Relaxed structures: Cd3Hg2S5

The amount of Bi in Cd3Hg2S5 was varied, by putting it in place of one S atom (site 1 of 5) in cells of 40 and 10 atoms. In each cell the atoms and the lattice relaxed.

Cd3Hg2S5 (R3m), relaxed in r2SCAN+rVV10:
{"group": "R3m", "cell": {"a": 4.153, "c": 50.724}, "sites": [["Cd", "3a", 0, 0, 0.2003], ["Cd", "3a", 0, 0, 0.4002], ["Cd", "3a", 0, 0, 0.6], ["Hg", "3a", 0, 0, 0.7999], ["Hg", "3a", 0, 0, 0.9998], ["S", "3a", 0, 0, 0.1504], ["S", "3a", 0, 0, 0.3502], ["S", "3a", 0, 0, 0.55], ["S", "3a", 0, 0, 0.7496], ["S", "3a", 0, 0, 0.9495]]}

Bi substituting for S (site 1 of 5) in Cd3Hg2S5 (R3m), 5% Bi, spin-polarized, relaxed in r2SCAN:
{"group": "R3m", "cell": {"a": 8.384, "c": 51.592}, "sites": [["Bi", "3a", 0, 0, 0.9484], ["Cd", "3a", 0, 0, 0.1957], ["Cd", "3a", 0, 0, 0.3993], ["Cd", "3a", 0, 0, 0.6002], ["Cd", "9b", 0.0022, 0.5011, 0.2004], ["Cd", "9b", 0.0039, 0.502, 0.4017], ["Cd", "9b", 0.1832, 0.3665, 0.9304], ["Hg", "3a", 0, 0, 0.0013], ["Hg", "3a", 0, 0, 0.8018], ["Hg", "9b", 0.1689, 0.3377, 0.3348], ["Hg", "9b", 0.1697, 0.3394, 0.1325], ["S", "3a", 0, 0, 0.1472], ["S", "3a", 0, 0, 0.3498], ["S", "3a", 0, 0, 0.5507], ["S", "3a", 0, 0, 0.7521], ["S", "9b", 0.0025, 0.5012, 0.1509], ["S", "9b", 0.0041, 0.5021, 0.3525], ["S", "9b", 0.1675, 0.3351, 0.2838], ["S", "9b", 0.168, 0.336, 0.0829], ["S", "9b", 0.1706, 0.3411, 0.8812]]}

Bi substituting for S (site 1 of 5) in Cd3Hg2S5 (R3m), 5% Bi, spin-polarized, relaxed in PBEsol:
{"group": "R3m", "cell": {"a": 8.304, "c": 51.161}, "sites": [["Bi", "3a", 0, 0, 0.0508], ["Cd", "3a", 0, 0, 0.4], ["Cd", "3a", 0, 0, 0.6006], ["Cd", "3a", 0, 0, 0.8042], ["Cd", "9b", 0.0321, 0.5161, 0.4031], ["Cd", "9b", 0.1678, 0.3356, 0.1331], ["Cd", "9b", 0.1687, 0.3375, 0.9316], ["Hg", "3a", 0, 0, 0.1982], ["Hg", "3a", 0, 0, 0.9974], ["Hg", "9b", 0.0033, 0.5016, 0.9988], ["Hg", "9b", 0.0056, 0.5028, 0.2008], ["S", "3a", 0, 0, 0.2479], ["S", "3a", 0, 0, 0.4494], ["S", "3a", 0, 0, 0.6502], ["S", "3a", 0, 0, 0.8528], ["S", "9b", 0.0018, 0.5009, 0.0495], ["S", "9b", 0.0024, 0.5012, 0.2504], ["S", "9b", 0.0074, 0.5037, 0.4522], ["S", "9b", 0.1679, 0.3359, 0.1825], ["S", "9b", 0.1692, 0.3384, 0.9809]]}

Bi substituting for S (site 1 of 5) in Cd3Hg2S5 (R3m), 5% Bi, spin-polarized, relaxed in r2SCAN+rVV10:
{"group": "R3m", "cell": {"a": 8.337, "c": 51.334}, "sites": [["Bi", "3a", 0, 0, 0.9484], ["Cd", "3a", 0, 0, 0.1953], ["Cd", "3a", 0, 0, 0.399], ["Cd", "3a", 0, 0, 0.6003], ["Cd", "9b", 0.0022, 0.5011, 0.2006], ["Cd", "9b", 0.0044, 0.5022, 0.4018], ["Cd", "9b", 0.1834, 0.3668, 0.9303], ["Hg", "3a", 0, 0, 0.0014], ["Hg", "3a", 0, 0, 0.8021], ["Hg", "9b", 0.169, 0.3381, 0.3347], ["Hg", "9b", 0.1702, 0.3404, 0.1324], ["S", "3a", 0, 0, 0.1467], ["S", "3a", 0, 0, 0.3496], ["S", "3a", 0, 0, 0.5509], ["S", "3a", 0, 0, 0.7523], ["S", "9b", 0.0029, 0.5015, 0.1511], ["S", "9b", 0.004, 0.502, 0.3526], ["S", "9b", 0.1675, 0.3351, 0.2839], ["S", "9b", 0.1682, 0.3364, 0.0829], ["S", "9b", 0.171, 0.3419, 0.8811]]}

Bi substituting for S (site 1 of 5) in Cd3Hg2S5 (R3m), 20% Bi, relaxed in r2SCAN:
10
Lattice="-2.0904 3.6206 0 2.0904 3.6206 0 0 2.4138 -18.1688" pbc="T T T"
Hg 0 2.414 -17.815
S 0 4.828 -16.882
Cd 0 4.828 -14.346
S 0 7.241 -13.506
Hg 0 7.241 -10.963
S 0 2.414 -10.058
Cd 0 2.414 -7.538
S 0 4.828 -6.668
Cd 0 4.828 -4.165
Bi 0 7.241 -2.53

Bi substituting for S (site 1 of 5) in Cd3Hg2S5 (R3m), 20% Bi, relaxed in PBEsol:
10
Lattice="-2.0684 3.5826 0 2.0684 3.5826 0 0 2.3884 -18.044" pbc="T T T"
Hg 0 2.388 -17.674
S 0 4.777 -16.765
Cd 0 4.777 -14.247
S 0 7.165 -13.41
Hg 0 7.165 -10.887
S 0 2.388 -9.995
Cd 0 2.388 -7.493
S 0 4.777 -6.631
Cd 0 4.777 -4.151
Bi 0 7.165 -2.5

Bi substituting for S (site 1 of 5) in Cd3Hg2S5 (R3m), 20% Bi, relaxed in r2SCAN+rVV10:
10
Lattice="-2.0756 3.595 0 2.0756 3.595 0 0 2.3967 -18.1146" pbc="T T T"
Hg 0 2.397 -17.765
S 0 4.793 -16.83
Cd 0 4.793 -14.306
S 0 7.19 -13.463
Hg 0 7.19 -10.934
S 0 2.397 -10.026
Cd 0 2.397 -7.518
S 0 4.793 -6.645
Cd 0 4.793 -4.155
Bi 0 7.19 -2.516
